Relaxed structures: MgCdTe2

Hydrostatic pressure was applied to MgCdTe2. The atoms and the lattice relaxed at each pressure.

MgCdTe2 (P3m1), relaxed in optB88-vdW (SIESTA):
{"group": "P3m1", "cell": {"a": 4.638, "c": 7.584}, "sites": [["Cd", "1b", "1/3", "2/3", 0.5026], ["Mg", "1a", 0, 0, 0.9972], ["Te", "1a", 0, 0, 0.3698], ["Te", "1b", "1/3", "2/3", 0.8804]]}

MgCdTe2 (P3m1), at 2 GPa, relaxed in PBEsol (VASP):
{"group": "P3m1", "cell": {"a": 4.505, "c": 7.349}, "sites": [["Cd", "1b", "1/3", "2/3", 0.5021], ["Mg", "1a", 0, 0, 0.997], ["Te", "1a", 0, 0, 0.3713], ["Te", "1b", "1/3", "2/3", 0.8796]]}

MgCdTe2 (P3m1), at 2 GPa, relaxed in optB88-vdW (SIESTA):
{"group": "P3m1", "cell": {"a": 4.56, "c": 7.457}, "sites": [["Cd", "1b", "1/3", "2/3", 0.5032], ["Mg", "1a", 0, 0, 0.9967], ["Te", "1a", 0, 0, 0.3689], ["Te", "1b", "1/3", "2/3", 0.8812]]}

MgCdTe2 (P3m1), at 4 GPa, relaxed in PBEsol (VASP):
{"group": "P3m1", "cell": {"a": 4.446, "c": 7.256}, "sites": [["Cd", "1b", "1/3", "2/3", 0.5027], ["Mg", "1a", 0, 0, 0.9966], ["Te", "1a", 0, 0, 0.3704], ["Te", "1b", "1/3", "2/3", 0.8803]]}

MgCdTe2 (P3m1), at 4 GPa, relaxed in optB88-vdW (SIESTA):
{"group": "P3m1", "cell": {"a": 4.499, "c": 7.368}, "sites": [["Cd", "1b", "1/3", "2/3", 0.5039], ["Mg", "1a", 0, 0, 0.9964], ["Te", "1a", 0, 0, 0.3679], ["Te", "1b", "1/3", "2/3", 0.8819]]}

MgCdTe2 (P3m1), at 8 GPa, relaxed in PBEsol (VASP):
{"group": "P3m1", "cell": {"a": 4.354, "c": 7.104}, "sites": [["Cd", "1b", "1/3", "2/3", 0.5036], ["Mg", "1a", 0, 0, 0.9957], ["Te", "1a", 0, 0, 0.3689], ["Te", "1b", "1/3", "2/3", 0.8818]]}

MgCdTe2 (P3m1), at 8 GPa, relaxed in optB88-vdW (SIESTA):
{"group": "P3m1", "cell": {"a": 4.401, "c": 7.22}, "sites": [["Cd", "1b", "1/3", "2/3", 0.5048], ["Mg", "1a", 0, 0, 0.9959], ["Te", "1a", 0, 0, 0.3665], ["Te", "1b", "1/3", "2/3", 0.8827]]}
